Relaxed structures: Mg3CdO4

In Mg3CdO4, every Mg atom was replaced by Ca or Mn. Each began in the structure of Mg3CdO4, and the atoms and the lattice relaxed within its symmetry.

Mg3CdO4 (Pmmm), relaxed in r2SCAN (VASP):
{"group": "Pmmm", "cell": {"a": 3.057, "b": 4.385, "c": 6.207}, "sites": [["Cd", "1c", 0, 0, 0.5], ["Mg", "1a", 0, 0, 0], ["Mg", "2t", 0.5, 0.5, 0.239], ["O", "1e", 0, 0.5, 0], ["O", "1g", 0, 0.5, 0.5], ["O", "2s", 0.5, 0, 0.2221]]}

Mg3CdO4 (Pmmm), relaxed in PBEsol (VASP):
{"group": "Pmmm", "cell": {"a": 3.064, "b": 4.387, "c": 6.209}, "sites": [["Cd", "1c", 0, 0, 0.5], ["Mg", "1a", 0, 0, 0], ["Mg", "2t", 0.5, 0.5, 0.2401], ["O", "1e", 0, 0.5, 0], ["O", "1g", 0, 0.5, 0.5], ["O", "2s", 0.5, 0, 0.2229]]}

Ca3CdO4 (Pmmm), relaxed in r2SCAN (VASP):
{"group": "Pmmm", "cell": {"a": 3.392, "b": 4.789, "c": 6.737}, "sites": [["Ca", "1a", 0, 0, 0], ["Ca", "2t", 0.5, 0.5, 0.2534], ["Cd", "1c", 0, 0, 0.5], ["O", "1e", 0, 0.5, 0], ["O", "1g", 0, 0.5, 0.5], ["O", "2s", 0.5, 0, 0.2483]]}

Ca3CdO4 (Pmmm), relaxed in PBEsol (VASP):
{"group": "Pmmm", "cell": {"a": 3.374, "b": 4.76, "c": 6.689}, "sites": [["Ca", "1a", 0, 0, 0], ["Ca", "2t", 0.5, 0.5, 0.2535], ["Cd", "1c", 0, 0, 0.5], ["O", "1e", 0, 0.5, 0], ["O", "1g", 0, 0.5, 0.5], ["O", "2s", 0.5, 0, 0.2471]]}

Mn3CdO4 (Pmmm), spin-polarized, not the ground state, relaxed in PBEsol (VASP):
{"group": "Pmmm", "cell": {"a": 3.131, "b": 4.592, "c": 6.32}, "sites": [["Cd", "1c", 0, 0, 0.5], ["Mn", "1a", 0, 0, 0], ["Mn", "2t", 0.5, 0.5, 0.2453], ["O", "1e", 0, 0.5, 0], ["O", "1g", 0, 0.5, 0.5], ["O", "2s", 0.5, 0, 0.2246]]}

Mn3CdO4 (Pmmm), held on the lattice of Mg3CdO4, spin-polarized, relaxed in r2SCAN (VASP):
{"group": "Pmmm", "cell": {"a": 3.057, "b": 4.385, "c": 6.207}, "sites": [["Cd", "1c", 0, 0, 0.5], ["Mn", "1a", 0, 0, 0], ["Mn", "2t", 0.5, 0.5, 0.2465], ["O", "1e", 0, 0.5, 0], ["O", "1g", 0, 0.5, 0.5], ["O", "2s", 0.5, 0, 0.2312]]}

Mn3CdO4 (Pmmm), held on the lattice of Mg3CdO4, spin-polarized, relaxed in PBEsol (VASP):
{"group": "Pmmm", "cell": {"a": 3.064, "b": 4.387, "c": 6.209}, "sites": [["Cd", "1c", 0, 0, 0.5], ["Mn", "1a", 0, 0, 0], ["Mn", "2t", 0.5, 0.5, 0.2441], ["O", "1e", 0, 0.5, 0], ["O", "1g", 0, 0.5, 0.5], ["O", "2s", 0.5, 0, 0.2249]]}
